Computed properties of LiFeO3 (R-3)

The starting structure is a calculated one from the Open Quantum Materials Database.

Method
Our DFT code relaxed the cell in HSE06, with our DFT code's soft PAW datasets, plane waves to 420 eV, Gaussian smearing of 0.02 eV, and energies, forces and stresses corrected to twice the k-points along each axis by r2SCAN's change. A copy was also relaxed with r2SCAN (our DFT code).

Computing times, on virtual CPUs of a shared AMD EPYC server
Method | k-points | One run
HSE06 (our DFT code) | 3×3×3 | 51 s on 1 CPU
r2SCAN (our DFT code) | 7×7×7 | 92 s on 1 CPU
mBJ (VASP) | 7×7×7 | not given
M05-2X (VASP) | 4×4×4 | not given
PBEsol+DMFT (w2dynamics) | 8×8×8 | not given
One run is the wall time to compute the 10-atom cell from scratch, at fixed geometry with those k-points, plus any analysis of its bands, orbitals and charges, which differs between methods. Semilocal runs correct the energies, forces and stresses of HSE06 (our DFT code) for a coarse k-mesh, and a single run's time leaves them out. DMFT's k-points and times are for primitive cells, which can have fewer atoms, and one run covers its bands and all the iterations of its loop.

The HSE06 k-mesh is coarse, which can put its gap about 0.05 eV off. Bulk LiFeO3 was computed with one antiparallel order, which can lower its symmetry. At its relaxed geometry under PBEsol, the parallel order ends about 145 meV per magnetic atom higher, and no other order was tried. That test may not hold for HSE06, which finds much larger moments.

Structure
The crystal is trigonal (R-3). Its primitive cell in POSCAR format:
LiFeO3
1.0
2.404 1.388 4.6579
-2.404 1.388 4.6579
0 -2.7759 4.6579
Li O Fe
2 6 2
Direct
0.8657 0.8657 0.8657
0.1343 0.1343 0.1343
0.4522 0.7011 0.0657
0.5478 0.2989 0.9343
0.7011 0.0657 0.4522
0.2989 0.9343 0.5478
0.0657 0.4522 0.7011
0.9343 0.5478 0.2989
0.6618 0.6618 0.6618
0.3382 0.3382 0.3382

Properties
Property | Method and value
Band gap (eV) | HSE06 gives 2.82, r2SCAN gives 1.60
Formation energy (eV/atom) | HSE06 gives −1.302, r2SCAN gives −1.582
Volume per atom (Å³) | HSE06 gives 9.33, r2SCAN gives 9.24

In HSE06 the gap is indirect. M05-2X typically makes a semiconductor's gap 2.1 eV too wide. The hybrid M05-2X in the program VASP disagrees on the band gap, giving 5.00 eV. PBEsol+SOC in the program VASP disagrees on the band gap, giving 0.70 eV. Dynamical mean-field theory (PBEsol+DMFT in w2dynamics; U = 7.2 eV and J = 0.82 eV on Fe d; a static U of 8 eV on O p) describes the paramagnet at 600 K. Such results depend on U and J, and a gap is typically 0.6 eV off. The paramagnet is an insulator, whose states are 32% Fe d just below the gap and 81% just above. It has a gap of about 1.5 eV and unscreened d moments of up to 2.8 μB.

Stability
At 0 K, HSE06 finds no imaginary vibration at the zone centre.